Crystal record: NbIr2 (I4/mmm)

This crystal was built from NbNi2 (I4/mmm) by replacing Ni by Ir.

Method
We optimised the atoms and lattice with plane-wave r2SCAN in VASP, keeping the symmetry. We then ran the hybrid HSE06 (VASP) on the result. For comparison we relaxed it with PBEsol (VASP) and the machine-learned potential MACE-MPA-0.

Computing times, on virtual CPUs of a shared Intel Xeon server
Method | k-points | One run
r2SCAN (VASP) | 11×11×11 | not given
r2SCAN (GPAW) | 11×11×11 | 2.9 min on 6 CPUs
PBEsol (VASP) | 11×11×11 | not given
MS2 (GPAW) | 11×11×11 | 3.7 min on 4 CPUs
HSE06 (VASP) | 10×10×10 | not given
HSEsol (VASP) | 10×10×10 | not given
MACE-MPA-0 | n/a | under 1 s on 1 CPU
PBEsol+DMFT (w2dynamics) | 18×18×18 | not given
One run is the wall time to compute the 3-atom cell from scratch, at fixed geometry with those k-points, plus any analysis of its bands, orbitals and charges, which differs between methods. HSE06 (VASP) takes its exact exchange from every second k-point along each axis. HSEsol (VASP) takes its exact exchange from every second k-point along each axis. DMFT's k-points and times are for primitive cells, which can have fewer atoms, and one run covers its bands and all the iterations of its loop.

A machine-learned potential finds that this structure, once disturbed, distorts and gains at least 260 meV per atom. The Fermi velocity is from interpolated bands, which at times puts it 10 to 20% too low. HSE06 tends to make a metal's bands too wide and its moments too large, so a GGA is often nearer to measurement. The density of states is a broadened average over interpolated bands, and can be 20% or more from the value at the Fermi level itself.

Structure
The crystal is tetragonal (I4/mmm). Its primitive cell in fractional coordinates:
a, b, c = 3.353, 3.353, 4.837 Å; α, β, γ = 110.28°, 110.28°, 90°
Ir 0.6606 0.6606 0.3212
Ir 0.3394 0.3394 0.6788
Nb 0 0 0

Stability
At 0 K, r2SCAN finds no imaginary vibration at the zone centre, though PBEsol finds it unstable against strain.

Properties
Property | r2SCAN | HSE06 | PBEsol | MACE-MPA-0
Formation energy (eV/atom) | −0.220 | n/a | −0.159 | −0.201
Volume per atom (Å³) | 15.80 | n/a | 15.51 | 16.19
Density of states at E_F (states/eV per atom) | 1.35 | 1.09 | 1.35 | n/a
Highest phonon at Γ (cm⁻¹) | 179 | n/a | 188 | 147
Mean Fermi velocity (10⁵ m/s) | 2.9 | 3.7 | 3.0 | n/a

It has no band gap in r2SCAN, and the states at the Fermi level are mainly Ir d. It has none in HSE06 or HSEsol either. Dynamical mean-field theory (PBEsol+DMFT in w2dynamics; U = 3 eV and J = 0.48 eV on Nb d) describes the paramagnet at 600 K. Such results depend on U and J. The paramagnet is a Fermi liquid. It has a mass enhancement of 1.0 and no large unscreened d moment.